Relaxed structures: W2TaMoP4

In W2TaMoP4, every W atom was replaced by V or Nb. Each began in the structure of W2TaMoP4, and the atoms and the lattice relaxed within its symmetry.

W2TaMoP4 (P-6m2), relaxed in PBE (VASP):
{"group": "P-6m2", "cell": {"a": 3.257, "c": 25.975}, "sites": [["Mo", "2g", 0, 0, 0.3767], ["P", "2h", "1/3", "2/3", 0.0617], ["P", "2h", "1/3", "2/3", 0.192], ["P", "2h", "1/3", "2/3", 0.3152], ["P", "2h", "1/3", "2/3", 0.4384], ["Ta", "2g", 0, 0, 0.1268], ["W", "1a", 0, 0, 0], ["W", "1b", 0, 0, 0.5], ["W", "2g", 0, 0, 0.2538]]}

Nb2TaMoP4 (P-6m2), held on the lattice of W2TaMoP4, relaxed in PBE (VASP):
{"group": "P-6m2", "cell": {"a": 3.257, "c": 25.974}, "sites": [["Mo", "2g", 0, 0, 0.3769], ["Nb", "1a", 0, 0, 0], ["Nb", "1b", 0, 0, 0.5], ["Nb", "2g", 0, 0, 0.2538], ["P", "2h", "1/3", "2/3", 0.0634], ["P", "2h", "1/3", "2/3", 0.1907], ["P", "2h", "1/3", "2/3", 0.3171], ["P", "2h", "1/3", "2/3", 0.4367], ["Ta", "2g", 0, 0, 0.1269]]}
